Relaxed structures: Mg5Y

In Mg5Y, a fraction x of the Y atoms was replaced by Gd. Every composition used one cell of 12 atoms with 2 of these sites, and the atoms and the lattice relaxed.

Mg5Y (P2/m), relaxed in PBEsol (our DFT code):
{"group": "P2/m", "cell": {"a": 4.564, "b": 4.757, "c": 7.013, "beta": 108.86}, "sites": [["Mg", "1e", 0.5, 0.5, 0], ["Mg", "2m", 0.3251, 0, 0.6502], ["Mg", "2n", 0.1668, 0.5, 0.3328], ["Y", "1a", 0, 0, 0]]}

Mg5Y (P2/m), relaxed in PBEsol+U (VASP):
{"group": "P2/m", "cell": {"a": 4.561, "b": 4.761, "c": 7.005, "beta": 108.86}, "sites": [["Mg", "1e", 0.5, 0.5, 0], ["Mg", "2m", 0.325, 0, 0.6501], ["Mg", "2n", 0.1668, 0.5, 0.3328], ["Y", "1a", 0, 0, 0]]}

Mg5Y (P2/m), relaxed in r2SCAN (our DFT code):
{"group": "P2/m", "cell": {"a": 4.628, "b": 4.793, "c": 6.997, "beta": 109.16}, "sites": [["Mg", "1e", 0.5, 0.5, 0], ["Mg", "2m", 0.3235, 0, 0.6473], ["Mg", "2n", 0.1682, 0.5, 0.3356], ["Y", "1a", 0, 0, 0]]}

Mg5Y (P2/m), relaxed in HSE03 (our DFT code):
{"group": "P2/m", "cell": {"a": 4.603, "b": 4.809, "c": 7.061, "beta": 108.87}, "sites": [["Mg", "1e", 0.5, 0.5, 0], ["Mg", "2m", 0.324, 0, 0.6482], ["Mg", "2n", 0.1673, 0.5, 0.3336], ["Y", "1a", 0, 0, 0]]}

Mg5Y (P2/m), relaxed in HSE06 (our DFT code):
{"group": "P2/m", "cell": {"a": 4.601, "b": 4.811, "c": 7.051, "beta": 108.88}, "sites": [["Mg", "1e", 0.5, 0.5, 0], ["Mg", "2m", 0.3239, 0, 0.648], ["Mg", "2n", 0.1672, 0.5, 0.3335], ["Y", "1a", 0, 0, 0]]}

Mg10GdY (C2/m), spin-polarized, relaxed in PBEsol+U (VASP):
{"group": "C2/m", "cell": {"a": 9.161, "b": 9.526, "c": 7.015, "beta": 108.92}, "sites": [["Gd", "2a", 0, 0, 0], ["Mg", "4e", 0.25, 0.25, 0], ["Mg", "4i", 0.1619, 0.5, 0.6501], ["Mg", "4i", 0.1629, 0, 0.6492], ["Mg", "8j", 0.0835, 0.2505, 0.333], ["Y", "2b", 0, 0.5, 0]]}

Mg10GdY (C2/m), spin-polarized, relaxed in r2SCAN (our DFT code):
{"group": "C2/m", "cell": {"a": 9.25, "b": 9.579, "c": 7.037, "beta": 109.03}, "sites": [["Gd", "2a", 0, 0, 0], ["Mg", "4e", 0.25, 0.25, 0], ["Mg", "4i", 0.1616, 0.5, 0.6471], ["Mg", "4i", 0.1624, 0, 0.647], ["Mg", "8j", 0.0843, 0.2499, 0.3351], ["Y", "2b", 0, 0.5, 0]]}

Mg10GdY (C2/m), spin-polarized, relaxed in HSE03 (our DFT code):
{"group": "C2/m", "cell": {"a": 9.239, "b": 9.623, "c": 7.076, "beta": 108.89}, "sites": [["Gd", "2a", 0, 0, 0], ["Mg", "4e", 0.25, 0.25, 0], ["Mg", "4i", 0.1615, 0.5, 0.6481], ["Mg", "4i", 0.1625, 0, 0.6472], ["Mg", "8j", 0.0837, 0.2504, 0.3337], ["Y", "2b", 0, 0.5, 0]]}

Mg10GdY (C2/m), spin-polarized, relaxed in HSE06 (our DFT code):
{"group": "C2/m", "cell": {"a": 9.225, "b": 9.628, "c": 7.07, "beta": 108.86}, "sites": [["Gd", "2a", 0, 0, 0], ["Mg", "4e", 0.25, 0.25, 0], ["Mg", "4i", 0.1615, 0.5, 0.6478], ["Mg", "4i", 0.1625, 0, 0.647], ["Mg", "8j", 0.0837, 0.2503, 0.3335], ["Y", "2b", 0, 0.5, 0]]}

Mg5Gd (P2/m), spin-polarized, relaxed in PBEsol (our DFT code):
{"group": "P2/m", "cell": {"a": 4.662, "b": 4.783, "c": 6.928, "beta": 109.59}, "sites": [["Gd", "1a", 0, 0, 0], ["Mg", "1e", 0.5, 0.5, 0], ["Mg", "2m", 0.3243, 0, 0.6489], ["Mg", "2n", 0.1668, 0.5, 0.3333]]}

Mg5Gd (P2/m), spin-polarized, relaxed in r2SCAN (our DFT code) (doubtful: it relaxed to a cell whose proportions differ from the given one's by over 8%):
{"group": "P2/m", "cell": {"a": 4.895, "b": 4.911, "c": 6.592, "beta": 111.78}, "sites": [["Gd", "1a", 0, 0, 0], ["Mg", "1e", 0.5, 0.5, 0], ["Mg", "2m", 0.3222, 0, 0.6446], ["Mg", "2n", 0.1698, 0.5, 0.3399]]}
